Relaxed structures: BiMn2SbO6

In BiMn2SbO6, the spins of the Mn atoms were started parallel, alternating in sign from one plane of Mn to the next, or absent. The atoms, the lattice and the sizes of the moments relaxed in each state.

BiMn2SbO6 (R3), spins alternating (0001) planes, relaxed in PBE (VASP):
{"group": "R3", "cell": {"a": 5.576, "c": 14.048}, "sites": [["Bi", "3a", 0, 0, 0.4978], ["Mn", "3a", 0, 0, 0.2292], ["Mn", "3a", 0, 0, 0.71], ["O", "9b", 0.1061, 0.7635, 0.7789], ["O", "9b", 0.1096, 0.3669, 0.2899], ["Sb", "3a", 0, 0, 0.0106]]}

BiMn2SbO6 (R3), no spin, relaxed in PBE (VASP):
{"group": "R3", "cell": {"a": 5.469, "c": 13.372}, "sites": [["Bi", "3a", 0, 0, 0.4893], ["Mn", "3a", 0, 0, 0.2222], ["Mn", "3a", 0, 0, 0.7114], ["O", "9b", 0.1043, 0.3441, 0.2903], ["O", "9b", 0.1073, 0.7527, 0.7852], ["Sb", "3a", 0, 0, 0.0045]]}
